Relaxed structures: Zr8Co3Cu

Biaxial strain was applied to Zr8Co3Cu in the (010) plane. Positive strain is tensile. Indices refer to the conventional cell of the ordered crystal (C222). On the tetragonal axes of the simpler crystal in which Co and Cu aren't told apart, (010) is of the type {110}. The atoms and the rest of the lattice relaxed, so that the only stress is the imposed one.

Zr8Co3Cu (C222), relaxed in r2SCAN (VASP):
{"group": "C222", "cell": {"a": 5.401, "b": 9.096, "c": 8.989}, "sites": [["Co", "2a", 0, 0, 0], ["Co", "2b", 0, 0.5, 0], ["Co", "2c", 0, 0.5, 0.5], ["Cu", "2d", 0, 0, 0.5], ["Zr", "4k", 0.25, 0.25, 0.5819], ["Zr", "4k", 0.25, 0.25, 0.9187], ["Zr", "8l", 0.2469, 0.4177, 0.2421]]}

Zr8Co3Cu (C222), relaxed in PBEsol (VASP):
{"group": "C222", "cell": {"a": 5.265, "b": 9.075, "c": 8.914}, "sites": [["Co", "2a", 0, 0, 0], ["Co", "2b", 0, 0.5, 0], ["Co", "2c", 0, 0.5, 0.5], ["Cu", "2d", 0, 0, 0.5], ["Zr", "4k", 0.25, 0.25, 0.5838], ["Zr", "4k", 0.25, 0.25, 0.9158], ["Zr", "8l", 0.247, 0.4155, 0.2427]]}

Zr8Co3Cu (C222), relaxed in vdW-DF2 (VASP):
{"group": "C222", "cell": {"a": 5.523, "b": 9.307, "c": 9.177}, "sites": [["Co", "2a", 0, 0, 0], ["Co", "2b", 0, 0.5, 0], ["Co", "2c", 0, 0.5, 0.5], ["Cu", "2d", 0, 0, 0.5], ["Zr", "4k", 0.25, 0.25, 0.5832], ["Zr", "4k", 0.25, 0.25, 0.9172], ["Zr", "8l", 0.2468, 0.4161, 0.2423]]}

Zr8Co3Cu (C222), -1% biaxial strain in the (010) plane, relaxed in r2SCAN (VASP):
{"group": "C222", "cell": {"a": 5.347, "b": 9.225, "c": 8.9}, "sites": [["Co", "2a", 0, 0, 0], ["Co", "2b", 0, 0.5, 0], ["Co", "2c", 0, 0.5, 0.5], ["Cu", "2d", 0, 0, 0.5], ["Zr", "4k", 0.25, 0.25, 0.5813], ["Zr", "4k", 0.25, 0.25, 0.9179], ["Zr", "8l", 0.2466, 0.4161, 0.2419]]}

Zr8Co3Cu (C222), -1% biaxial strain in the (010) plane, relaxed in PBEsol (VASP):
{"group": "C222", "cell": {"a": 5.212, "b": 9.199, "c": 8.826}, "sites": [["Co", "2a", 0, 0, 0], ["Co", "2b", 0, 0.5, 0], ["Co", "2c", 0, 0.5, 0.5], ["Cu", "2d", 0, 0, 0.5], ["Zr", "4k", 0.25, 0.25, 0.5836], ["Zr", "4k", 0.25, 0.25, 0.9149], ["Zr", "8l", 0.2468, 0.4142, 0.2425]]}

Zr8Co3Cu (C222), -1% biaxial strain in the (010) plane, relaxed in vdW-DF2 (VASP):
{"group": "C222", "cell": {"a": 5.467, "b": 9.443, "c": 9.086}, "sites": [["Co", "2a", 0, 0, 0], ["Co", "2b", 0, 0.5, 0], ["Co", "2c", 0, 0.5, 0.5], ["Cu", "2d", 0, 0, 0.5], ["Zr", "4k", 0.25, 0.25, 0.5826], ["Zr", "4k", 0.25, 0.25, 0.9165], ["Zr", "8l", 0.2465, 0.4143, 0.242]]}

Zr8Co3Cu (C222), -0.5% biaxial strain in the (010) plane, relaxed in r2SCAN (VASP):
{"group": "C222", "cell": {"a": 5.374, "b": 9.159, "c": 8.945}, "sites": [["Co", "2a", 0, 0, 0], ["Co", "2b", 0, 0.5, 0], ["Co", "2c", 0, 0.5, 0.5], ["Cu", "2d", 0, 0, 0.5], ["Zr", "4k", 0.25, 0.25, 0.5816], ["Zr", "4k", 0.25, 0.25, 0.9183], ["Zr", "8l", 0.2468, 0.4169, 0.242]]}

Zr8Co3Cu (C222), -0.5% biaxial strain in the (010) plane, relaxed in PBEsol (VASP):
{"group": "C222", "cell": {"a": 5.238, "b": 9.136, "c": 8.87}, "sites": [["Co", "2a", 0, 0, 0], ["Co", "2b", 0, 0.5, 0], ["Co", "2c", 0, 0.5, 0.5], ["Cu", "2d", 0, 0, 0.5], ["Zr", "4k", 0.25, 0.25, 0.5837], ["Zr", "4k", 0.25, 0.25, 0.9153], ["Zr", "8l", 0.2469, 0.4149, 0.2426]]}

Zr8Co3Cu (C222), -0.5% biaxial strain in the (010) plane, relaxed in vdW-DF2 (VASP):
{"group": "C222", "cell": {"a": 5.495, "b": 9.373, "c": 9.132}, "sites": [["Co", "2a", 0, 0, 0], ["Co", "2b", 0, 0.5, 0], ["Co", "2c", 0, 0.5, 0.5], ["Cu", "2d", 0, 0, 0.5], ["Zr", "4k", 0.25, 0.25, 0.5829], ["Zr", "4k", 0.25, 0.25, 0.9168], ["Zr", "8l", 0.2466, 0.4152, 0.2422]]}

Zr8Co3Cu (C222), +0.5% biaxial strain in the (010) plane, relaxed in r2SCAN (VASP):
{"group": "C222", "cell": {"a": 5.428, "b": 9.037, "c": 9.035}, "sites": [["Co", "2a", 0, 0, 0], ["Co", "2b", 0, 0.5, 0], ["Co", "2c", 0, 0.5, 0.5], ["Cu", "2d", 0, 0, 0.5], ["Zr", "4k", 0.25, 0.25, 0.5822], ["Zr", "4k", 0.25, 0.25, 0.9192], ["Zr", "8l", 0.247, 0.4185, 0.2422]]}

Zr8Co3Cu (C222), +0.5% biaxial strain in the (010) plane, relaxed in PBEsol (VASP):
{"group": "C222", "cell": {"a": 5.291, "b": 9.014, "c": 8.96}, "sites": [["Co", "2a", 0, 0, 0], ["Co", "2b", 0, 0.5, 0], ["Co", "2c", 0, 0.5, 0.5], ["Cu", "2d", 0, 0, 0.5], ["Zr", "4k", 0.25, 0.25, 0.584], ["Zr", "4k", 0.25, 0.25, 0.9163], ["Zr", "8l", 0.2472, 0.4162, 0.2428]]}

Zr8Co3Cu (C222), +0.5% biaxial strain in the (010) plane, relaxed in vdW-DF2 (VASP):
{"group": "C222", "cell": {"a": 5.55, "b": 9.244, "c": 9.224}, "sites": [["Co", "2a", 0, 0, 0], ["Co", "2b", 0, 0.5, 0], ["Co", "2c", 0, 0.5, 0.5], ["Cu", "2d", 0, 0, 0.5], ["Zr", "4k", 0.25, 0.25, 0.5836], ["Zr", "4k", 0.25, 0.25, 0.9177], ["Zr", "8l", 0.2469, 0.4169, 0.2425]]}

Zr8Co3Cu (C222), +1% biaxial strain in the (010) plane, relaxed in r2SCAN (VASP):
{"group": "C222", "cell": {"a": 5.455, "b": 8.982, "c": 9.08}, "sites": [["Co", "2a", 0, 0, 0], ["Co", "2b", 0, 0.5, 0], ["Co", "2c", 0, 0.5, 0.5], ["Cu", "2d", 0, 0, 0.5], ["Zr", "4k", 0.25, 0.25, 0.5825], ["Zr", "4k", 0.25, 0.25, 0.9196], ["Zr", "8l", 0.2471, 0.4193, 0.2423]]}

Zr8Co3Cu (C222), +1% biaxial strain in the (010) plane, relaxed in PBEsol (VASP):
{"group": "C222", "cell": {"a": 5.317, "b": 8.955, "c": 9.004}, "sites": [["Co", "2a", 0, 0, 0], ["Co", "2b", 0, 0.5, 0], ["Co", "2c", 0, 0.5, 0.5], ["Cu", "2d", 0, 0, 0.5], ["Zr", "4k", 0.25, 0.25, 0.5842], ["Zr", "4k", 0.25, 0.25, 0.9168], ["Zr", "8l", 0.2473, 0.4168, 0.2429]]}

Zr8Co3Cu (C222), +1% biaxial strain in the (010) plane, relaxed in vdW-DF2 (VASP):
{"group": "C222", "cell": {"a": 5.577, "b": 9.185, "c": 9.27}, "sites": [["Co", "2a", 0, 0, 0], ["Co", "2b", 0, 0.5, 0], ["Co", "2c", 0, 0.5, 0.5], ["Cu", "2d", 0, 0, 0.5], ["Zr", "4k", 0.25, 0.25, 0.584], ["Zr", "4k", 0.25, 0.25, 0.9181], ["Zr", "8l", 0.247, 0.4177, 0.2426]]}

Zr8Co3Cu (C222), +1% biaxial strain in the (010) plane, other dimensions held, relaxed in r2SCAN (VASP):
{"group": "C222", "cell": {"a": 5.455, "b": 9.096, "c": 9.08}, "sites": [["Co", "2a", 0, 0, 0], ["Co", "2b", 0, 0.5, 0], ["Co", "2c", 0, 0.5, 0.5], ["Cu", "2d", 0, 0, 0.5], ["Zr", "4k", 0.25, 0.25, 0.5816], ["Zr", "4k", 0.25, 0.25, 0.9198], ["Zr", "8l", 0.247, 0.419, 0.2418]]}

Zr8Co3Cu (C222), +1% biaxial strain in the (010) plane, other dimensions held, relaxed in PBEsol (VASP):
{"group": "C222", "cell": {"a": 5.317, "b": 9.075, "c": 9.004}, "sites": [["Co", "2a", 0, 0, 0], ["Co", "2b", 0, 0.5, 0], ["Co", "2c", 0, 0.5, 0.5], ["Cu", "2d", 0, 0, 0.5], ["Zr", "4k", 0.25, 0.25, 0.5835], ["Zr", "4k", 0.25, 0.25, 0.9168], ["Zr", "8l", 0.2471, 0.4165, 0.2424]]}

Zr8Co3Cu (C222), +1% biaxial strain in the (010) plane, other dimensions held, relaxed in vdW-DF2 (VASP):
{"group": "C222", "cell": {"a": 5.577, "b": 9.307, "c": 9.27}, "sites": [["Co", "2a", 0, 0, 0], ["Co", "2b", 0, 0.5, 0], ["Co", "2c", 0, 0.5, 0.5], ["Cu", "2d", 0, 0, 0.5], ["Zr", "4k", 0.25, 0.25, 0.5831], ["Zr", "4k", 0.25, 0.25, 0.9182], ["Zr", "8l", 0.2468, 0.4172, 0.242]]}
